Crystal record: Eu2PdSi3 (P6/mmm)

The starting structure is Materials Project mp-22765.

VASP relaxed the atoms and the lattice in PBE+U, with PBE PAW potentials (Si, Pd, Eu), a 520 eV cutoff, Gaussian smearing of 0.1 eV, U = 6 eV on Eu f and 4×4×3 k-points along the computed cell's own vectors. The spins are collinear and spin–orbit coupling is left out, so no moment has an orbital part. An atom's moment is the part within a sphere round it, so the atoms' moments needn't add up to the cell's. In a test, a search of spin orders like the one below ended with antiparallel spins for three in four known antiferromagnets, and with parallel ones for seven in eight ferromagnets.

Computing times, on virtual CPUs of a shared server
Method | k-points | Work | Runs | Total CPU time
PBE+U (VASP) | 4×4×3 | 1 cell of 24 atoms, relaxed | 10 | 42 h
A total includes any relaxation, mostly from another method's geometry, and further runs for band edges, spin states, other properties or references, whose cells and meshes can differ.

The PBE+U formation energy is against the pure elements, each relaxed by the same method, and has no fitted corrections. In a test on known compounds, such values lay typically 0.05 eV per atom from measured enthalpies, and over 0.18 in one case of ten. It doesn't show whether the crystal is stable against other compounds.

Net spin moment of the 24-atom cell: PBE+U gives 0.00 μB
Formation energy: PBE+U gives −0.679 eV/atom
Volume: PBE+U gives 22.46 Å³ per atom

In PBE+U the state given has antiparallel spins that cancel, and no gap or one of under 0.1 eV. Its spins started with sizes of 7 μB on Eu. The cell was doubled to hold this order. The crystal was first relaxed from a start with parallel spins, and two other patterns of signs were then tried at that geometry. The lower lay 3 meV per atom of Eu below the first state, so it was relaxed in its turn and is the one given. The first had parallel spins, with a net moment of 56.35 μB for this cell. So small a difference leaves the true order open. The relaxation kept the symmetry of the atoms and their starting spins. Any distortions of under 0.02 Å were then averaged out.

The crystal is hexagonal (P6/mmm). Its 24-atom cell in POSCAR format:
Eu2PdSi3
1.0
8.3524 0 0
-4.1762 7.2334 0
0 0 8.9217
Si Pd Eu
12 4 8
Direct
0.8355 0.671 0.25
0.1645 0.8355 0.25
0.671 0.8355 0.25
0.1645 0.329 0.25
0.8355 0.1645 0.25
0.329 0.1645 0.25
0.8355 0.671 0.75
0.1645 0.8355 0.75
0.671 0.8355 0.75
0.1645 0.329 0.75
0.8355 0.1645 0.75
0.329 0.1645 0.75
0.3333 0.6667 0.25
0.6667 0.3333 0.25
0.3333 0.6667 0.75
0.6667 0.3333 0.75
0.5 0.5 0
0 0.5 0
0.5 0 0
0 0 0
0.5 0.5 0.5
0 0.5 0.5
0.5 0 0.5
0 0 0.5

Spin moments in μB, in the same order of atoms:
PBE+U: 0.00 0.00 0.00 0.00 0.00 0.00 0.00 0.00 0.00 0.00 0.00 0.00 0.00 0.00 0.00 0.00 6.72 6.72 6.72 6.70 −6.72 −6.72 −6.72 −6.70

The measured lattice constant a is 8.3188 Å (Crystallography Open Database entry 7222803, 2003), while PBE+U gives 8.352 Å. The measured lattice constant c is 4.3588 Å (Crystallography Open Database entry 7222803, 2003), while PBE+U gives 4.461 Å.